Relaxed structures: CrRu2Rh6

In CrRu2Rh6, every Rh atom was replaced by Ir or Pt. Each began in the structure of CrRu2Rh6, and the atoms and the lattice relaxed within its symmetry.

CrRu2Ir6 (C2/m), relaxed in PBEsol:
{"group": "C2/m", "cell": {"a": 13.992, "b": 2.697, "c": 6.691, "beta": 103.72}, "sites": [["Cr", "2a", 0, 0, 0], ["Ir", "4i", 0.0719, 0, 0.6675], ["Ir", "4i", 0.159, 0.5, 0.9996], ["Ir", "4i", 0.2425, 0.5, 0.6685], ["Ru", "4i", 0.0909, 0.5, 0.3287]]}

CrRu2Ir6 (C2/m), relaxed in HSE06:
{"group": "C2/m", "cell": {"a": 13.99, "b": 2.684, "c": 6.691, "beta": 103.95}, "sites": [["Cr", "2a", 0, 0, 0], ["Ir", "4i", 0.0718, 0, 0.668], ["Ir", "4i", 0.1584, 0.5, 0.999], ["Ir", "4i", 0.2432, 0.5, 0.6688], ["Ru", "4i", 0.0901, 0.5, 0.3265]]}

CrRu2Pt6 (C2/m), spin-polarized, not the ground state, relaxed in PBEsol:
{"group": "C2/m", "cell": {"a": 14.129, "b": 2.72, "c": 6.86, "beta": 102.46}, "sites": [["Cr", "2a", 0, 0, 0], ["Pt", "4i", 0.0711, 0, 0.6641], ["Pt", "4i", 0.159, 0.5, 0.9974], ["Pt", "4i", 0.2444, 0.5, 0.6698], ["Ru", "4i", 0.0892, 0.5, 0.3185]]}

CrRu2Pt6 (C2/m), held on the lattice of CrRu2Rh6, relaxed in r2SCAN:
{"group": "C2/m", "cell": {"a": 13.927, "b": 2.683, "c": 6.665, "beta": 103.75}, "sites": [["Cr", "2a", 0, 0, 0], ["Pt", "4i", 0.0708, 0, 0.6656], ["Pt", "4i", 0.1594, 0.5, 0.9986], ["Pt", "4i", 0.2426, 0.5, 0.6685], ["Ru", "4i", 0.0894, 0.5, 0.319]]}

CrRu2Pt6 (C2/m), held on the lattice of CrRu2Rh6, relaxed in PBEsol:
{"group": "C2/m", "cell": {"a": 13.857, "b": 2.67, "c": 6.631, "beta": 103.69}, "sites": [["Cr", "2a", 0, 0, 0], ["Pt", "4i", 0.0708, 0, 0.6657], ["Pt", "4i", 0.1597, 0.5, 0.9989], ["Pt", "4i", 0.2425, 0.5, 0.6685], ["Ru", "4i", 0.0896, 0.5, 0.3202]]}

CrRu2Pt6 (C2/m), held on the lattice of CrRu2Rh6, relaxed in HSE06:
{"group": "C2/m", "cell": {"a": 13.849, "b": 2.658, "c": 6.647, "beta": 103.96}, "sites": [["Cr", "2a", 0, 0, 0], ["Pt", "4i", 0.0698, 0, 0.6661], ["Pt", "4i", 0.1596, 0.5, 0.9988], ["Pt", "4i", 0.2416, 0.5, 0.668], ["Ru", "4i", 0.0896, 0.5, 0.3169]]}
